Crystal record: Cd2Sn2BiSb3 (C2)

This crystal was modelled from CdSnBi2 (I-42d) by replacing 75% of the Bi by Sb in an ordered pattern.

VASP relaxed the cell in r2SCAN, with PBE PAW potentials (Cd, Sn_d, Sb, Bi_d), a 450 eV cutoff, Gaussian smearing of 0.1 eV. A copy was also relaxed with PBEsol (VASP) and the machine-learned potential PET-MAD-S 1.6.

Computing times, on virtual CPUs of a shared Intel Xeon server
Method | k-points | One run
r2SCAN (VASP) | 8×8×8 | not given
r2SCAN (GPAW) | 8×8×8 | 40 min on 8 CPUs
PBEsol (VASP) | 8×8×8 | not given
HSE06 (VASP) | 4×4×4 | not given
PET-MAD-S 1.6 | n/a | under 1 s on 1 CPU
One run is the wall time to compute the 8-atom cell from scratch, at fixed geometry with those k-points, plus any analysis of its bands, orbitals and charges, which differs between methods.

The crystal is monoclinic (C2). Its primitive cell in JSON:
{"lattice_angstrom": [[-3.3124, 3.2884, 6.5354], [3.3319, -3.2884, 6.5452], [3.3124, 3.2884, -6.5354]], "species": ["Cd", "Cd", "Sn", "Sn", "Sb", "Sb", "Sb", "Bi"], "fractional": [[0.74, 0.261, 0.5132], [0.0022, 0.989, 0.979], [0.2537, 0.7531, 0.505], [0.5019, 0.4969, 0.0006], [0.6257, 0.625, 0.5007], [0.3854, 0.8733, 0.0053], [0.882, 0.3767, 0.0121], [0.109, 0.125, 0.484]]}

Method | Formation energy (eV/atom) | Volume per atom (Å³) | Bulk modulus (GPa)
r2SCAN | −0.054 | 35.73 | n/a
PBEsol | 0.032 | 34.98 | n/a
PET-MAD-S 1.6 | −0.059 | 35.65 | 40

It has no band gap in r2SCAN.

At 0 K, PET-MAD-S 1.6 finds no imaginary vibration in a supercell of 64 atoms.